Computed properties of Li2GaAlO4 (C2/m)

The starting structure is that of LiGaO2 (R-3m), with half of the Ga replaced by Al in one ordered arrangement.

Structure relaxed by PBEsol in the program Quantum ESPRESSO. Also run on that structure: the hybrid HSE06@PBE (GPAW) and r2SCAN (VASP). Relaxed separately: the machine-learned potential MACE-MPA-0.

Computing times, on virtual CPUs of a shared server
Method | k-points | One run
PBEsol (Quantum ESPRESSO) | 10×10×6 | 2.1 min on 8 CPUs
r2SCAN (VASP) | 10×10×6 | not given
HSE06@PBE (GPAW) | 6×6×3 | not given
MACE-MPA-0 | n/a | under 1 s on 1 CPU
One run is the wall time to compute the 8-atom cell from scratch, at fixed geometry with those k-points, plus any analysis of its bands, orbitals and charges, which differs between methods.

{"space_group": "C2/m (No. 12)", "abc_angstrom": [9.682, 2.858, 4.964], "angles": [90, 99.75, 90], "sites": [["Li", "4i", 0.2501, 0, 0.2463], ["O", "4i", 0.1095, 0, 0.8786], ["O", "4i", 0.6119, 0, 0.3606], ["Al", "2b", 0, 0.5, 0], ["Ga", "2c", 0, 0, 0.5]]}

Li has 6 O at 2.08 to 2.17 Å; Al has 6 O at 1.93 to 1.94 Å; Ga has 6 O at 1.99 to 2.00 Å.

Property | Method and value
Band gap (eV) | PBEsol gives 4.76, HSE06@PBE gives 6.58, r2SCAN gives 5.58
Formation energy (eV/atom) | PBEsol gives −2.420, MACE-MPA-0 gives −2.473
Volume per atom (Å³) | PBEsol gives 8.46, MACE-MPA-0 gives 8.71
Bulk modulus (GPa) | MACE-MPA-0 gives 145
Harmonic-mean electron mass (m_e) | PBEsol gives 0.470, r2SCAN gives 0.484
Harmonic-mean hole mass (m_e) | r2SCAN gives 1.18
Shear modulus (GPa) | MACE-MPA-0 gives 92
Highest TO phonon at Γ (cm⁻¹) | MACE-MPA-0 gives 617

In PBEsol the gap is indirect; the valence edge is mainly O p.

At 0 K, PBEsol in the program VASP finds no imaginary vibration at the zone centre.